Relaxed structures: Hf5Nb3N8

A uniaxial stress strained Hf5Nb3N8 along [100]. Positive strain is tensile. Indices refer to the conventional cell of the ordered crystal (P2/m). On the cubic axes of the simpler crystal in which Nb and Hf aren't told apart, [100] is of the type <110>. The atoms and the rest of the lattice relaxed, so that the only stress is the imposed one.

Hf5Nb3N8 (P2/m), -0.5% uniaxial strain along [100], relaxed in PBE (VASP):
{"group": "P2/m", "cell": {"a": 6.395, "b": 4.487, "c": 7.082, "beta": 116.64}, "sites": [["Hf", "1d", 0.5, 0, 0], ["Hf", "2m", 0.2387, 0, 0.4877], ["Hf", "2n", 0.3646, 0.5, 0.2389], ["N", "1b", 0, 0.5, 0], ["N", "1e", 0.5, 0.5, 0], ["N", "2m", 0.1331, 0, 0.7497], ["N", "2m", 0.3851, 0, 0.2555], ["N", "2n", 0.2653, 0.5, 0.5029], ["Nb", "1a", 0, 0, 0], ["Nb", "2n", 0.1129, 0.5, 0.7291]]}

Hf5Nb3N8 (P2/m), -1% uniaxial strain along [100], relaxed in PBE (VASP):
{"group": "P2/m", "cell": {"a": 6.363, "b": 4.489, "c": 7.088, "beta": 116.47}, "sites": [["Hf", "1d", 0.5, 0, 0], ["Hf", "2m", 0.239, 0, 0.4884], ["Hf", "2n", 0.3648, 0.5, 0.2393], ["N", "1b", 0, 0.5, 0], ["N", "1e", 0.5, 0.5, 0], ["N", "2m", 0.1328, 0, 0.7499], ["N", "2m", 0.3848, 0, 0.2556], ["N", "2n", 0.2651, 0.5, 0.503], ["Nb", "1a", 0, 0, 0], ["Nb", "2n", 0.1131, 0.5, 0.7296]]}

Hf5Nb3N8 (P2/m), -1.5% uniaxial strain along [100], relaxed in PBE (VASP):
{"group": "P2/m", "cell": {"a": 6.331, "b": 4.492, "c": 7.094, "beta": 116.29}, "sites": [["Hf", "1d", 0.5, 0, 0], ["Hf", "2m", 0.2393, 0, 0.4891], ["Hf", "2n", 0.365, 0.5, 0.2397], ["N", "1b", 0, 0.5, 0], ["N", "1e", 0.5, 0.5, 0], ["N", "2m", 0.1324, 0, 0.75], ["N", "2m", 0.3845, 0, 0.2557], ["N", "2n", 0.2649, 0.5, 0.5031], ["Nb", "1a", 0, 0, 0], ["Nb", "2n", 0.1132, 0.5, 0.7302]]}

Hf5Nb3N8 (P2/m), -1.5% uniaxial strain along [100], other dimensions held, relaxed in PBE (VASP):
{"group": "P2/m", "cell": {"a": 6.331, "b": 4.484, "c": 7.055, "beta": 116.47}, "sites": [["Hf", "1d", 0.5, 0, 0], ["Hf", "2m", 0.2394, 0, 0.489], ["Hf", "2n", 0.3653, 0.5, 0.2398], ["N", "1b", 0, 0.5, 0], ["N", "1e", 0.5, 0.5, 0], ["N", "2m", 0.1324, 0, 0.75], ["N", "2m", 0.3845, 0, 0.2554], ["N", "2n", 0.2647, 0.5, 0.5029], ["Nb", "1a", 0, 0, 0], ["Nb", "2n", 0.1135, 0.5, 0.7306]]}
